Relaxed structures: ScTaO4

Films of ScTaO4 were cut with (001) or (010) faces. Each has the bulk's composition, and bare surfaces. Indices refer to the conventional cell of the ordered crystal (P2/c). The in-plane lattice was held at the bulk's, and all atoms relaxed.

The (010) surface of ScTaO4 (P2/c), 11.4 Å film, relaxed in PBEsol (VASP):
24
Lattice="5.1036 0 0 -0.1202 4.8023 0 0 0 23.0527" pbc="T T F"
O 3.061 0.036 6.492
O 5 2.365 6.492
Sc 1.419 3.602 7.082
Ta 4.031 1.201 7.589
O 0.514 0.122 8.115
O 2.444 2.279 8.115
O 3.082 0.143 9.274
O 4.979 2.259 9.274
Ta 1.479 1.201 9.729
Sc 3.971 3.602 10.489
O 2.252 2.47 10.896
O 0.586 4.734 10.896
O 4.804 2.47 12.157
O 3.138 4.734 12.157
Sc 1.419 3.602 12.563
Ta 4.031 1.201 13.324
O 0.53 0.143 13.778
O 2.427 2.259 13.778
O 3.065 0.122 14.938
O 4.996 2.279 14.938
Ta 1.479 1.201 15.464
Sc 3.971 3.602 15.971
O 0.509 0.036 16.561
O 2.448 2.365 16.561
